Relaxed structures: ScCuO2

In ScCuO2, every Cu atom was replaced by Rb or Au. Each began in the structure of ScCuO2, and the atoms and the lattice relaxed within its symmetry.

ScRbO2 (R-3m), unstable to distortion according to a learned potential, relaxed in r2SCAN (VASP):
{"group": "R-3m", "cell": {"a": 3.276, "c": 21.433}, "sites": [["O", "6c", 0, 0, 0.1176], ["Rb", "3a", 0, 0, 0], ["Sc", "3b", 0, 0, 0.5]]}

ScRbO2 (R-3m), unstable to distortion according to a learned potential, relaxed in PBEsol (VASP):
{"group": "R-3m", "cell": {"a": 3.259, "c": 21.258}, "sites": [["O", "6c", 0, 0, 0.1176], ["Rb", "3a", 0, 0, 0], ["Sc", "3b", 0, 0, 0.5]]}

ScRbO2 (R-3m), unstable to distortion according to a learned potential, relaxed in LDA (SIESTA):
{"group": "R-3m", "cell": {"a": 3.221, "c": 20.987}, "sites": [["O", "6c", 0, 0, 0.1176], ["Rb", "3a", 0, 0, 0], ["Sc", "3b", 0, 0, 0.5]]}

ScAuO2 (R-3m), relaxed in LDA (ABINIT):
{"group": "R-3m", "cell": {"a": 3.176, "c": 17.98}, "sites": [["Au", "3a", 0, 0, 0], ["O", "6c", 0, 0, 0.1116], ["Sc", "3b", 0, 0, 0.5]]}
